Relaxed structures: BaCo2P4

In BaCo2P4, a fraction x of the Ba atoms was replaced by Sr. Every composition used one cell of 14 atoms with 2 of these sites, and the atoms and the lattice relaxed.

BaCo2P4 (I4/mmm), relaxed in r2SCAN (VASP):
{"group": "I4/mmm", "cell": {"a": 6.58, "c": 5.528}, "sites": [["Ba", "2a", 0, 0, 0], ["Co", "4d", 0, 0.5, 0.25], ["P", "8j", 0, 0.2458, 0.5]]}

BaCo2P4 (I4/mmm), relaxed in PBEsol (VASP):
{"group": "I4/mmm", "cell": {"a": 6.552, "c": 5.471}, "sites": [["Ba", "2a", 0, 0, 0], ["Co", "4d", 0, 0.5, 0.25], ["P", "8j", 0, 0.2453, 0.5]]}

BaCo2P4 (I4/mmm), relaxed in SG4 (VASP):
{"group": "I4/mmm", "cell": {"a": 6.533, "c": 5.459}, "sites": [["Ba", "2a", 0, 0, 0], ["Co", "4d", 0, 0.5, 0.25], ["P", "8j", 0, 0.2447, 0.5]]}

BaSrCo4P8 (P4/mmm), relaxed in PBEsol (VASP):
{"group": "P4/mmm", "cell": {"a": 6.553, "c": 5.38}, "sites": [["Ba", "1d", 0.5, 0.5, 0.5], ["Co", "4i", 0, 0.5, 0.2495], ["P", "4m", 0, 0.2433, 0.5], ["P", "4n", 0.2562, 0.5, 0], ["Sr", "1a", 0, 0, 0]]}

BaSrCo4P8 (P4/mmm), relaxed in SG4 (VASP):
{"group": "P4/mmm", "cell": {"a": 6.534, "c": 5.373}, "sites": [["Ba", "1d", 0.5, 0.5, 0.5], ["Co", "4i", 0, 0.5, 0.2494], ["P", "4m", 0, 0.2429, 0.5], ["P", "4n", 0.2567, 0.5, 0], ["Sr", "1a", 0, 0, 0]]}

SrCo2P4 (I4/mmm), relaxed in r2SCAN (VASP):
{"group": "I4/mmm", "cell": {"a": 6.576, "c": 5.313}, "sites": [["Co", "4d", 0, 0.5, 0.25], ["P", "8j", 0, 0.2417, 0.5], ["Sr", "2a", 0, 0, 0]]}

SrCo2P4 (I4/mmm), relaxed in PBEsol (VASP):
{"group": "I4/mmm", "cell": {"a": 6.556, "c": 5.281}, "sites": [["Co", "4d", 0, 0.5, 0.25], ["P", "8j", 0, 0.2416, 0.5], ["Sr", "2a", 0, 0, 0]]}

SrCo2P4 (I4/mmm), relaxed in SG4 (VASP):
{"group": "I4/mmm", "cell": {"a": 6.538, "c": 5.277}, "sites": [["Co", "4d", 0, 0.5, 0.25], ["P", "8j", 0, 0.2412, 0.5], ["Sr", "2a", 0, 0, 0]]}
